Hexagonal EuPtAl9 from first principles

The starting structure is that of CaNiAl9 (P63/mmc), with Ca replaced by Eu, and Ni replaced by Pt.

VASP relaxed the atoms and the lattice in PBE+U, with PBE PAW potentials (Al, Eu, Pt), a 520 eV cutoff, Gaussian smearing of 0.1 eV, U = 6 eV on Eu f and 4×4×3 k-points along the computed cell's own vectors. The spins are collinear and spin–orbit coupling is left out, so no moment has an orbital part. An atom's moment is the part within a sphere round it, so the atoms' moments needn't add up to the cell's. In a test, a search of spin orders like the one below ended with antiparallel spins for three in four known antiferromagnets, and with parallel ones for seven in eight ferromagnets.

Computing times, on virtual CPUs of a shared server
Method | k-points | Work | Runs | Total CPU time
PBE+U (VASP) | 4×4×3 | 1 cell of 22 atoms, relaxed | 4 | 52 min
A total includes any relaxation, mostly from another method's geometry, and further runs for band edges, spin states, other properties or references, whose cells and meshes can differ.

The PBE+U formation energy is against the pure elements, each relaxed by the same method, and has no fitted corrections. In a test on known compounds, such values lay typically 0.05 eV per atom from measured enthalpies, and over 0.18 in one case of ten. It doesn't show whether the crystal is stable against other compounds.

Property | Method and value
Net spin moment of the 22-atom cell | PBE+U gives 14.34 μB
Formation energy | PBE+U gives −0.360 eV/atom
Volume | PBE+U gives 18.93 Å³ per atom

In PBE+U the state given has parallel spins, and no gap or one of under 0.1 eV. Its spins started with sizes of 7 μB on Eu. The crystal was first relaxed from a start with parallel spins, and one other pattern of signs was then tried at that geometry. The first state is the one given. The other had antiparallel spins that cancel, and lay within 1 meV per atom of Eu of it, above or below. So small a difference leaves the true order open. The relaxation kept the symmetry of the atoms and their starting spins. Any distortions of under 0.02 Å were then averaged out.

The crystal is hexagonal (P63/mmc). Its 22-atom cell in POSCAR format:
EuPtAl9
1.0
7.658 0 0
-3.829 6.6321 0
0 0 8.2004
Al Eu Pt
18 2 2
Direct
0.9439 0.4719 0.75
0.4719 0.9439 0.25
0.4719 0.5281 0.25
0.5281 0.4719 0.75
0.5281 0.0561 0.75
0.0561 0.5281 0.25
0.4139 0.207 0.0086
0.207 0.4139 0.5086
0.207 0.793 0.5086
0.793 0.207 0.0086
0.793 0.5861 0.0086
0.5861 0.793 0.9914
0.207 0.4139 0.9914
0.5861 0.793 0.5086
0.207 0.793 0.9914
0.793 0.207 0.4914
0.4139 0.207 0.4914
0.793 0.5861 0.4914
0 0 0.75
0 0 0.25
0.6667 0.3333 0.25
0.3333 0.6667 0.75

Spin moments in μB, in the same order of atoms:
PBE+U: 0.00 0.00 0.00 0.00 0.00 0.00 0.00 0.00 0.00 0.00 0.00 0.00 0.00 0.00 0.00 0.00 0.00 0.00 6.74 6.74 0.00 0.00